Trigonal BaMgAgGa from first principles

The starting structure is a calculated one from the Alexandria database (agm005192360).

PBEsol: plane-wave DFT (our DFT code), gave the structure
HSE06: hybrid DFT (our DFT code), at the PBEsol geometry
HSE03+SOC: hybrid DFT (our DFT code), at the PBEsol geometry
PET-OMat-S: machine-learned potential, relaxed for itself

Computing times, on virtual CPUs of a shared AMD EPYC server
Method | k-points | One run
PBEsol (our DFT code) | 10×10×10 | 60 s on 1 CPU
TM (VASP) | 10×10×10 | not given
r2SCAN (GPAW) | 10×10×10 | not given
HSE06 (our DFT code) | 10×10×10 | 2.9 min on 12 CPUs
HSE03+SOC (our DFT code) | 10×10×10 | 12 min on 16 CPUs
PET-OMat-S | n/a | under 1 s on 1 CPU
One run is the wall time to compute the 4-atom cell from scratch, at fixed geometry with those k-points, plus any analysis of its bands, orbitals and charges, which differs between methods.

HSE06 tends to make a metal's bands too wide and its moments too large, so a GGA is often nearer to measurement. HSE03+SOC tends to make a metal's bands too wide and its moments too large, so a GGA is often nearer to measurement. HSE03 is the screened hybrid HSE with about the range that was first printed for it, which is shorter than HSE06's. The density of states is a broadened average over interpolated bands, and can be 20% or more from the value at the Fermi level itself.

The crystal is trigonal (R3m). Its primitive cell in JSON:
{"lattice_angstrom": [[2.3496, 4.0696, 0.0], [-2.3496, 4.0696, 0.0], [0.0, -2.7131, 5.7244]], "species": ["Mg", "Ga", "Ag", "Ba"], "fractional": [[0.5028, 0.5028, 0.5085], [0.7998, 0.7998, 0.3993], [0.1896, 0.1896, 0.5687], [0.0002, 0.0002, 0.0006]]}

Property | Method and value
Formation energy (eV/atom) | PBEsol gives −0.264, PET-OMat-S gives −0.252
Volume per atom (Å³) | PBEsol gives 27.37, PET-OMat-S gives 28.94
Bulk modulus (GPa) | PBEsol gives 36, PET-OMat-S gives 34
Density of states at E_F (states/eV per atom) | PBEsol gives 0.64, HSE06 gives 0.53, HSE03+SOC gives 0.57
Shear modulus (GPa) | PBEsol gives 14, PET-OMat-S gives 12
Debye temperature from elasticity (K) | PBEsol gives 185, PET-OMat-S gives 170
Highest phonon at Γ (cm⁻¹) | PBEsol gives 267, PET-OMat-S gives 255

It has no band gap in PBEsol. It has none in HSE06 or HSE03+SOC either.

At 0 K, PBEsol finds no imaginary vibration at the zone centre.